Orthorhombic YSc3In2N6 from first principles

YSc3In2N6 was derived from Sc2InN3 (Pmmm; itself made from ScN by substitution) by replacing 25% of the Sc by Y in an ordered pattern.

Method
PBEsol: plane-wave DFT (VASP), gave the structure
MACE-MPA-0: machine-learned potential, relaxed for itself
r2SCAN: meta-GGA DFT (VASP), at the PBEsol geometry

Computing times, on virtual CPUs of a shared Intel Xeon server
Method | k-points | One run
PBEsol (VASP) | 8×5×3 | 3.9 min on 1 CPU
r2SCAN (VASP) | 8×5×3 | 4.3 min on 2 CPUs
MACE-MPA-0 | n/a | under 1 s on 1 CPU
One run is the wall time to compute the 12-atom cell from scratch, at fixed geometry with those k-points, plus any analysis of its bands, orbitals and charges, which differs between methods.

Structure
The crystal is orthorhombic (Pmmm). Its primitive cell in POSCAR format:
YSc3In2N6
1.0
3.2564 0 0
0 4.6551 0
0 0 9.6846
N Y Sc In
6 1 3 2
Direct
0 0.5 0
0.5 0 0.1694
0 0.5 0.3348
0.5 0 0.5
0 0.5 0.6652
0.5 0 0.8306
0 0 0
0.5 0.5 0.1712
0.5 0.5 0.5
0.5 0.5 0.8288
0 0 0.3339
0 0 0.6661

Y has 6 N at 2.31 to 2.33 Å; Sc has 6 N at 2.27 to 2.33 Å; In has 6 N at 2.28 to 2.33 Å.

Properties
Property | PBEsol | MACE-MPA-0 | r2SCAN
Band gap (eV) | 0.63 | n/a | 1.06
Formation energy (eV/atom) | −1.243 | −1.124 | n/a
Volume per atom (Å³) | 12.23 | 12.55 | n/a
Bulk modulus (GPa) | 192 | 178 | n/a
Harmonic-mean electron mass (m_e) | 0.268 | n/a | n/a
Harmonic-mean hole mass (m_e) | 0.49 | n/a | n/a
Shear modulus (GPa) | 120 | 117 | n/a
Debye temperature from elasticity (K) | 636 | 631 | n/a

In PBEsol the gap is direct; the valence edge is mainly N p; the conduction edge is mainly Sc d.

Stability
At 0 K, PBEsol finds no imaginary vibration at the zone centre. Its PBEsol energy of mixing from Sc2InN3 and Y2InN3 in the Pmmm structure is +30 meV/atom.